Relaxed structures: Fe2CoPd

In Fe2CoPd, one Fe atom in 16 was replaced by Al, Cr or Ga. All runs used one cell of 32 atoms, in which the atoms and the lattice relaxed.

Al substituting for Fe in Fe2CoPd (P4/mmm), 1 in 16, spin-polarized, relaxed in PBEsol:
{"group": "I4mm", "cell": {"a": 7.634, "c": 13.34}, "sites": [["Al", "2a", 0, 0, 0.3695], ["Co", "8d", 0, 0.2494, 0.7497], ["Co", "8d", 0, 0.2513, 0.2494], ["Fe", "2a", 0, 0, 0.14], ["Fe", "2a", 0, 0, 0.6362], ["Fe", "2a", 0, 0, 0.8629], ["Fe", "4b", 0, 0.5, 0.1379], ["Fe", "4b", 0, 0.5, 0.362], ["Fe", "8c", 0.2466, 0.2466, 0.8609], ["Fe", "8c", 0.2487, 0.2487, 0.6379], ["Pd", "8d", 0, 0.2495, 0.0012], ["Pd", "8d", 0, 0.2517, 0.4987]]}

Ga substituting for Fe in Fe2CoPd (P4/mmm), 1 in 16, spin-polarized, relaxed in PBEsol:
{"group": "I4mm", "cell": {"a": 7.631, "c": 13.359}, "sites": [["Co", "8d", 0, 0.2495, 0.7498], ["Co", "8d", 0, 0.2514, 0.2491], ["Fe", "2a", 0, 0, 0.1389], ["Fe", "2a", 0, 0, 0.6368], ["Fe", "2a", 0, 0, 0.8628], ["Fe", "4b", 0, 0.5, 0.1378], ["Fe", "4b", 0, 0.5, 0.3621], ["Fe", "8c", 0.2468, 0.2468, 0.861], ["Fe", "8c", 0.2488, 0.2488, 0.638], ["Ga", "2a", 0, 0, 0.3682], ["Pd", "8d", 0, 0.2495, 0.001], ["Pd", "8d", 0, 0.2519, 0.4995]]}
